Relaxed structures: BeHg4Te5

Films of BeHg4Te5 with (010) faces were cut to different thicknesses. Each has the bulk's composition, and bare surfaces. Indices refer to the conventional cell of the ordered crystal (Cm). The in-plane lattice was held at the bulk's, and all atoms relaxed.

BeHg4Te5 (Cm), relaxed in PBEsol:
{"group": "Cm", "cell": {"a": 14.765, "b": 4.454, "c": 10.951, "beta": 118.84}, "sites": [["Be", "2a", 0.2991, 0.5, 0.2021], ["Hg", "2a", 0.0082, 0, 0.0055], ["Hg", "2a", 0.091, 0.5, 0.3925], ["Hg", "2a", 0.2081, 0, 0.8229], ["Hg", "2a", 0.3961, 0, 0.5811], ["Te", "2a", 0.1059, 0.5, 0.6573], ["Te", "2a", 0.2202, 0, 0.086], ["Te", "2a", 0.2908, 0.5, 0.4182], ["Te", "2a", 0.4047, 0, 0.8434], ["Te", "2a", 0.4759, 0.5, 0.241]]}

BeHg4Te5 (Cm), relaxed in r2SCAN:
{"group": "Cm", "cell": {"a": 14.907, "b": 4.494, "c": 11.064, "beta": 118.81}, "sites": [["Be", "2a", 0.2002, 0, 0.7963], ["Hg", "2a", 0.1033, 0.5, 0.4192], ["Hg", "2a", 0.2919, 0.5, 0.1763], ["Hg", "2a", 0.4096, 0, 0.6077], ["Hg", "2a", 0.492, 0.5, 0.9956], ["Te", "2a", 0.0242, 0, 0.7594], ["Te", "2a", 0.0956, 0.5, 0.1571], ["Te", "2a", 0.2092, 0, 0.5814], ["Te", "2a", 0.2802, 0.5, 0.9143], ["Te", "2a", 0.3939, 0, 0.3427]]}

The (010) surface of BeHg4Te5 (Cm), 4.5 Å film, relaxed in HSE06:
20
Lattice="13.5925 0.0011 0 -3.1322 10.5852 0 0 0 15.2272" pbc="T T F"
Te -0.139 4.898 5.995
Te 11.785 0.614 6.053
Te 5.573 2.51 6.439
Te 1.226 9.367 6.421
Te 7.414 6.81 6.489
Hg 11.505 3.199 7.03
Hg -0.617 7.389 7.128
Be 3.974 0.965 7.321
Hg 6.942 9.419 7.354
Hg 5.422 5.115 7.45
Hg -2.941 10.408 7.777
Hg 1.712 4.126 7.873
Be 9.204 6.258 7.906
Hg 7.745 2.097 8.099
Hg 3.143 8.491 8.197
Te 2.184 1.517 8.739
Te 9.588 4.075 8.806
Te 10.803 7.803 8.788
Te 3.423 5.906 9.175
Te 5.091 10.191 9.232

The (010) surface of BeHg4Te5 (Cm), 4.5 Å film, relaxed in PBEsol:
20
Lattice="13.4885 0.0003 0 -3.1088 10.5009 0 0 0 15.2272" pbc="T T F"
Te -0.138 4.86 5.988
Te 11.693 0.608 6.051
Te 5.534 2.478 6.438
Te 1.224 9.302 6.413
Te 7.341 6.758 6.472
Hg 11.423 3.172 7.039
Hg -0.603 7.337 7.128
Be 3.937 0.959 7.342
Hg 6.889 9.345 7.363
Hg 5.377 5.062 7.454
Hg -2.922 10.313 7.774
Hg 1.699 4.095 7.864
Be 9.127 6.209 7.885
Hg 7.695 2.086 8.099
Hg 3.125 8.423 8.188
Te 2.151 1.507 8.755
Te 9.522 4.051 8.814
Te 10.723 7.729 8.79
Te 3.394 5.858 9.176
Te 5.052 10.111 9.239

The (010) surface of BeHg4Te5 (Cm), 4.5 Å film, relaxed in r2SCAN:
20
Lattice="13.6269 -0.007 0 -3.1464 10.6079 0 0 0 15.2272" pbc="T T F"
Te 11.806 0.611 6.039
Te -0.145 4.913 5.988
Te 5.583 2.514 6.426
Te 1.225 9.385 6.41
Te 7.426 6.816 6.492
Hg 11.541 3.195 7.042
Hg -0.616 7.407 7.146
Be 3.984 0.964 7.317
Hg 6.956 9.432 7.363
Hg 5.428 5.116 7.467
Hg -2.959 10.423 7.76
Hg 1.716 4.132 7.864
Be 9.225 6.264 7.91
Hg 7.771 2.099 8.081
Hg 3.154 8.502 8.185
Te 2.186 1.515 8.735
Te 9.612 4.078 8.817
Te 10.823 7.814 8.801
Te 3.42 5.918 9.188
Te 5.096 10.214 9.239

The (010) surface of BeHg4Te5 (Cm), 6.7 Å film, relaxed in HSE06:
30
Lattice="13.5925 0.0011 0 -3.1322 10.5852 0 0 0 17.4544" pbc="T T F"
Te 12.171 0.588 6.214
Te -0.017 4.821 6.221
Te 5.68 2.404 6.309
Te 1.229 9.387 6.308
Te 7.751 6.651 6.556
Hg 11.469 3.168 6.924
Hg -0.639 7.429 6.914
Hg 7.134 9.31 6.929
Hg 5.501 5.084 6.985
Be 3.928 1.001 7.108
Hg 13.379 0.084 8.727
Te 2.283 1.594 8.727
Hg 7.154 2.134 8.727
Te 9.476 3.913 8.727
Hg 1.219 4.369 8.727
Te 3.515 6.036 8.727
Be 8.852 6.319 8.727
Te 10.843 7.837 8.727
Hg 2.585 8.79 8.727
Te 5.123 10.096 8.727
Be 3.928 1.001 10.346
Hg 11.469 3.168 10.53
Hg 5.501 5.084 10.469
Hg -0.639 7.429 10.541
Hg 7.134 9.31 10.525
Te 7.751 6.651 10.898
Te 5.68 2.404 11.146
Te 1.229 9.387 11.147
Te 12.171 0.588 11.24
Te -0.017 4.821 11.233

The (010) surface of BeHg4Te5 (Cm), 6.7 Å film, relaxed in PBEsol:
30
Lattice="13.4885 0.0003 0 -3.1088 10.5009 0 0 0 17.4544" pbc="T T F"
Te 12.086 0.581 6.222
Te -0.004 4.775 6.231
Te 5.636 2.379 6.315
Te 1.226 9.317 6.305
Te 7.706 6.59 6.562
Hg 11.392 3.138 6.966
Hg 5.471 5.039 7.039
Hg -0.617 7.363 6.953
Hg 7.09 9.233 6.978
Be 3.895 0.994 7.139
Hg 13.252 0.081 8.727
Te 2.233 1.587 8.727
Hg 7.086 2.128 8.727
Te 9.388 3.884 8.727
Hg 1.2 4.327 8.727
Te 3.467 6.006 8.727
Be 8.78 6.275 8.727
Te 10.754 7.78 8.727
Hg 2.53 8.734 8.727
Te 5.062 10.017 8.727
Be 3.895 0.994 10.315
Hg 5.471 5.039 10.415
Hg 11.392 3.138 10.488
Hg -0.617 7.363 10.501
Hg 7.09 9.233 10.476
Te 7.706 6.59 10.893
Te 5.636 2.379 11.14
Te 1.226 9.317 11.15
Te 12.086 0.581 11.233
Te -0.004 4.775 11.224

The (010) surface of BeHg4Te5 (Cm), 6.7 Å film, relaxed in r2SCAN:
30
Lattice="13.6269 -0.007 0 -3.1464 10.6079 0 0 0 17.4544" pbc="T T F"
Te 12.212 0.579 6.203
Te -0.014 4.825 6.209
Te 5.686 2.411 6.292
Te 1.225 9.408 6.288
Te 7.773 6.651 6.552
Hg 11.51 3.158 6.947
Hg -0.629 7.437 6.937
Hg 5.515 5.091 7.018
Hg 7.166 9.316 6.958
Be 3.934 1.003 7.101
Hg 13.398 0.091 8.727
Te 2.292 1.6 8.727
Hg 7.138 2.135 8.727
Te 9.491 3.901 8.727
Hg 1.195 4.386 8.727
Te 3.502 6.065 8.727
Be 8.877 6.317 8.727
Te 10.864 7.851 8.727
Hg 2.558 8.828 8.727
Te 5.124 10.117 8.727
Be 3.934 1.003 10.354
Hg 5.515 5.091 10.437
Hg 11.51 3.158 10.507
Hg -0.629 7.437 10.518
Hg 7.166 9.316 10.496
Te 7.773 6.651 10.902
Te 5.686 2.411 11.162
Te -0.014 4.825 11.246
Te 1.225 9.408 11.166
Te 12.212 0.579 11.251

The (010) surface of BeHg4Te5 (Cm), 8.9 Å film, relaxed in HSE06:
40
Lattice="13.5925 0.0011 0 -3.1322 10.5852 0 0 0 19.6816" pbc="T T F"
Te 12.092 0.622 6.139
Te -0.039 4.809 6.123
Te 1.15 9.382 6.242
Te 5.632 2.422 6.258
Te 7.762 6.695 6.564
Hg 11.486 3.181 7.041
Hg -0.63 7.37 7.011
Hg 5.575 5.078 7.098
Hg 7.127 9.338 7.064
Be 3.983 0.967 7.194
Hg 13.544 0.001 8.439
Hg 7.367 2.168 8.449
Hg 1.461 4.193 8.387
Hg 2.778 8.65 8.374
Be 8.905 6.347 8.669
Te 9.547 3.964 8.836
Te 3.602 5.969 8.835
Te 10.904 7.81 8.83
Te 5.141 10.102 8.84
Te 2.377 1.504 8.874
Te 11.965 0.677 10.847
Te -0.09 4.809 10.842
Te 7.607 6.797 10.808
Te 1.185 9.256 10.846
Te 5.673 2.517 10.851
Be 3.674 1.053 11.013
Hg 5.182 5.293 11.243
Hg -0.995 7.46 11.233
Hg 11.14 3.358 11.307
Hg 6.692 9.486 11.295
Be 9.213 6.26 12.488
Hg 1.896 4.045 12.617
Hg 3.124 8.473 12.641
Hg -2.787 10.37 12.584
Hg 7.732 2.078 12.671
Te 2.531 1.402 13.117
Te 9.512 4.09 13.44
Te 10.862 7.715 13.423
Te 3.729 5.914 13.543
Te 5.191 10.102 13.558

The (010) surface of BeHg4Te5 (Cm), 8.9 Å film, relaxed in PBEsol:
40
Lattice="13.4885 0.0003 0 -3.1088 10.5009 0 0 0 19.6816" pbc="T T F"
Te 12.015 0.615 6.165
Te -0.026 4.768 6.15
Te 1.148 9.309 6.246
Te 5.597 2.385 6.268
Te 7.718 6.632 6.574
Hg -0.608 7.313 7.049
Hg 11.416 3.15 7.084
Hg 5.55 5.018 7.14
Hg 7.092 9.257 7.109
Be 3.954 0.954 7.225
Hg 1.433 4.154 8.428
Hg 2.728 8.6 8.412
Hg 13.413 0.012 8.491
Hg 7.289 2.162 8.482
Be 8.827 6.302 8.684
Te 3.566 5.931 8.833
Te 10.814 7.75 8.843
Te 2.347 1.49 8.894
Te 9.469 3.934 8.852
Te 5.097 10.025 8.852
Te 11.865 0.68 10.848
Te 5.624 2.5 10.838
Te -0.093 4.775 10.829
Te 7.537 6.74 10.788
Te 1.17 9.184 10.83
Be 3.637 1.051 10.997
Hg 5.114 5.262 11.191
Hg -1.01 7.412 11.199
Hg 11.027 3.35 11.27
Hg 6.622 9.405 11.254
Be 9.144 6.205 12.457
Hg -2.748 10.268 12.542
Hg 7.691 2.063 12.633
Hg 1.902 4.007 12.572
Hg 3.117 8.401 12.598
Te 2.528 1.381 13.108
Te 9.447 4.059 13.436
Te 10.787 7.636 13.413
Te 3.716 5.865 13.516
Te 5.163 10.019 13.531

The (010) surface of BeHg4Te5 (Cm), 8.9 Å film, relaxed in r2SCAN:
40
Lattice="13.6269 -0.007 0 -3.1464 10.6079 0 0 0 19.6816" pbc="T T F"
Te 12.089 0.62 6.118
Te -0.057 4.826 6.104
Te 5.621 2.446 6.231
Te 1.115 9.401 6.207
Te 7.764 6.708 6.567
Hg 11.523 3.177 7.086
Hg -0.64 7.377 7.057
Hg 7.13 9.351 7.12
Be 3.993 0.967 7.179
Hg 5.576 5.092 7.16
Hg 1.504 4.191 8.317
Hg 2.816 8.655 8.27
Hg 7.431 2.18 8.357
Hg 10.462 10.561 8.356
Be 8.926 6.35 8.659
Te 2.376 1.501 8.86
Te 9.576 3.968 8.876
Te 3.594 5.992 8.889
Te 10.927 7.812 8.878
Te 5.132 10.131 8.88
Te 11.981 0.685 10.792
Te 5.687 2.512 10.803
Te -0.108 4.83 10.802
Te 7.616 6.802 10.821
Te 1.19 9.275 10.805
Be 3.685 1.05 11.022
Hg 5.222 5.261 11.326
Hg -0.956 7.488 11.324
Hg 11.203 3.348 11.411
Hg 6.744 9.491 11.364
Be 9.233 6.267 12.502
Hg -2.811 10.4 12.522
Hg 7.747 2.07 12.625
Hg 1.89 4.05 12.562
Hg 3.136 8.484 12.595
Te 2.524 1.407 13.115
Te 9.502 4.093 13.475
Te 10.861 7.747 13.451
Te 3.702 5.928 13.564
Te 5.184 10.126 13.578
